Relaxed structures: In2Sb2SeTe5

In In2Sb2SeTe5, a fraction x of the Se atoms was replaced by S. Every composition used one cell of 20 atoms with 2 of these sites, and the atoms and the lattice relaxed.

In2Sb2SeTe5 (P1), relaxed in PBE+D3(BJ) (VASP):
20
Lattice="-0.8137 4.2791 7.3339 0.9004 4.2582 -7.3143 -9.6781 -2.2387 0.0968" pbc="T T T"
Sb -1.282 4.296 -5.136
Te -5.652 2.024 -4.41
Te -9.172 4.113 -3.541
Te -3.262 4.265 -2.872
In -7.365 2.066 -2.084
Sb -1.798 2.131 -1.398
Sb -1.754 6.4 -1.388
Te -6.054 -0.093 -0.669
Te -6.011 4.176 -0.659
Te -9.563 1.986 0.08
Te -9.52 6.255 0.09
Se -3.471 2.124 0.834
Se -3.427 6.393 0.844
In -7.939 -0.089 1.548
In -7.896 4.18 1.558
Sb -2.139 4.307 2.188
Te -6.509 2.035 2.914
Te -10.029 4.124 3.783
Te -4.12 4.275 4.453
In -8.222 2.077 5.24

In2Sb2STe5 (P1), relaxed in PBE+D3(BJ) (VASP):
20
Lattice="-0.7374 4.3208 7.3017 0.8748 4.2325 -7.2349 -9.691 -2.2937 0.0141" pbc="T T T"
Sb -1.295 4.358 -5.102
Te -5.692 1.945 -4.438
Te 0.457 6.283 -3.616
Te -3.294 4.245 -2.845
In -7.295 2.127 -2.066
Sb -1.862 2.085 -1.332
Sb -1.793 6.362 -1.299
Te -6.027 -0.077 -0.676
Te -5.958 4.199 -0.643
Te -9.555 1.884 -0.049
Te -9.486 6.161 -0.015
S -3.323 2.052 0.81
S -3.254 6.328 0.844
In -7.973 -0.129 1.498
In -7.904 4.148 1.531
Sb -2.101 4.402 2.166
Te -6.498 1.989 2.83
Te -0.349 6.328 3.652
Te -4.1 4.289 4.423
In -8.101 2.171 5.202
